Relaxed structures: Tl3AsSe2S

Biaxial strain was applied to Tl3AsSe2S in the (001) plane. Positive strain is tensile. Indices refer to the conventional cell of the ordered crystal (Cm). The atoms and the rest of the lattice relaxed, so that the only stress is the imposed one.

Tl3AsSe2S (Cm), relaxed in rSCAN (VASP):
{"group": "Cm", "cell": {"a": 7.542, "b": 9.873, "c": 6.245, "beta": 117.77}, "sites": [["As", "2a", 0.2012, 0.5, 0.716], ["S", "2a", 0.2375, 0.5, 0.0933], ["Se", "4b", 0.4047, 0.3108, 0.7185], ["Tl", "2a", 0.1488, 0, 0.54], ["Tl", "4b", 0.346, 0.1974, 0.1514]]}

Tl3AsSe2S (Cm), relaxed in RPBE (SIESTA):
{"group": "Cm", "cell": {"a": 8.456, "b": 10.717, "c": 6.566, "beta": 121.49}, "sites": [["As", "2a", 0.22, 0.5, 0.7049], ["S", "2a", 0.2645, 0.5, 0.0833], ["Se", "4b", 0.3999, 0.3138, 0.7107], ["Tl", "2a", 0.142, 0, 0.5727], ["Tl", "4b", 0.3314, 0.2176, 0.1533]]}

Tl3AsSe2S (Cm), +0.75% biaxial strain in the (001) plane, relaxed in PBEsol (VASP):
{"group": "Cm", "cell": {"a": 7.326, "b": 9.658, "c": 6.065, "beta": 117.32}, "sites": [["As", "2a", 0.3083, 0, 0.2914], ["S", "2a", 0.2783, 0, 0.905], ["Se", "4b", 0.0906, 0.1921, 0.281], ["Tl", "2a", 0.3525, 0.5, 0.4724], ["Tl", "4b", 0.1453, 0.3068, 0.84]]}

Tl3AsSe2S (Cm), +1.5% biaxial strain in the (001) plane, relaxed in PBEsol (VASP):
{"group": "Cm", "cell": {"a": 7.381, "b": 9.729, "c": 6.053, "beta": 117.93}, "sites": [["As", "2a", 0.3078, 0, 0.2936], ["S", "2a", 0.2737, 0, 0.9041], ["Se", "4b", 0.0934, 0.1916, 0.2839], ["Tl", "2a", 0.3503, 0.5, 0.4659], ["Tl", "4b", 0.1462, 0.3054, 0.8398]]}

Tl3AsSe2S (Cm), +2.25% biaxial strain in the (001) plane, relaxed in PBEsol (VASP):
{"group": "Cm", "cell": {"a": 7.436, "b": 9.801, "c": 6.057, "beta": 118.77}, "sites": [["As", "2a", 0.1923, 0.5, 0.7042], ["S", "2a", 0.2348, 0.5, 0.0979], ["Se", "4b", 0.4017, 0.3084, 0.7108], ["Tl", "2a", 0.1545, 0, 0.5461], ["Tl", "4b", 0.352, 0.1966, 0.1596]]}

Tl3AsSe2S (Cm), +2.25% biaxial strain in the (001) plane, relaxed in rSCAN (VASP):
{"group": "Cm", "cell": {"a": 7.709, "b": 10.101, "c": 6.224, "beta": 119.93}, "sites": [["As", "2a", 0.2014, 0.5, 0.7065], ["S", "2a", 0.2486, 0.5, 0.0918], ["Se", "4b", 0.3968, 0.3126, 0.7092], ["Tl", "2a", 0.1548, 0, 0.5616], ["Tl", "4b", 0.3453, 0.2042, 0.1554]]}

Tl3AsSe2S (Cm), +2.25% biaxial strain in the (001) plane, relaxed in RPBE (SIESTA):
{"group": "Cm", "cell": {"a": 8.641, "b": 10.961, "c": 6.532, "beta": 122.56}, "sites": [["As", "2a", 0.2236, 0.5, 0.6981], ["S", "2a", 0.2638, 0.5, 0.0773], ["Se", "4b", 0.4013, 0.317, 0.7112], ["Tl", "2a", 0.1366, 0, 0.5773], ["Tl", "4b", 0.3312, 0.2235, 0.157]]}

Tl3AsSe2S (Cm), +2.25% biaxial strain in the (001) plane, other dimensions held, relaxed in PBEsol (VASP):
{"group": "Cm", "cell": {"a": 7.435, "b": 9.801, "c": 6.115, "beta": 117.29}, "sites": [["As", "2a", 0.3027, 0, 0.2882], ["S", "2a", 0.2662, 0, 0.9014], ["Se", "4b", 0.0931, 0.1912, 0.284], ["Tl", "2a", 0.3508, 0.5, 0.4635], ["Tl", "4b", 0.1526, 0.3029, 0.845]]}
